Relaxed structures: WTiMo2Te8

In WTiMo2Te8, every Te atom was replaced by S or Se. Each began in the structure of WTiMo2Te8, and the atoms and the lattice relaxed within its symmetry.

WTiMo2Te8 (Pmm2), relaxed in optB88-vdW (CP2K):
{"group": "Pmm2", "cell": {"a": 3.644, "b": 14.302, "c": 6.35}, "sites": [["Mo", "1a", 0, 0, 0.8326], ["Mo", "1d", 0.5, 0.5, 0.669], ["Te", "2g", 0, 0.1259, 0.1667], ["Te", "2g", 0, 0.3736, 0.8305], ["Te", "2h", 0.5, 0.1262, 0.6662], ["Te", "2h", 0.5, 0.3727, 0.3338], ["Ti", "1b", 0, 0.5, 0.1695], ["W", "1c", 0.5, 0, 0.3346]]}

WTiMo2S8 (Pmm2), relaxed in optB88-vdW (CP2K):
{"group": "Pmm2", "cell": {"a": 3.218, "b": 12.24, "c": 5.611}, "sites": [["Mo", "1a", 0, 0, 0.8321], ["Mo", "1d", 0.5, 0.5, 0.6647], ["S", "2g", 0, 0.1271, 0.1676], ["S", "2g", 0, 0.3742, 0.8315], ["S", "2h", 0.5, 0.1275, 0.665], ["S", "2h", 0.5, 0.3729, 0.3326], ["Ti", "1b", 0, 0.5, 0.1752], ["W", "1c", 0.5, 0, 0.3347]]}

WTiMo2Se8 (Pmm2), relaxed in optB88-vdW (CP2K):
{"group": "Pmm2", "cell": {"a": 3.374, "b": 13.11, "c": 5.879}, "sites": [["Mo", "1a", 0, 0, 0.8322], ["Mo", "1d", 0.5, 0.5, 0.6639], ["Se", "2g", 0, 0.1269, 0.1671], ["Se", "2g", 0, 0.3743, 0.8314], ["Se", "2h", 0.5, 0.1274, 0.6657], ["Se", "2h", 0.5, 0.372, 0.3321], ["Ti", "1b", 0, 0.5, 0.1764], ["W", "1c", 0.5, 0, 0.3349]]}
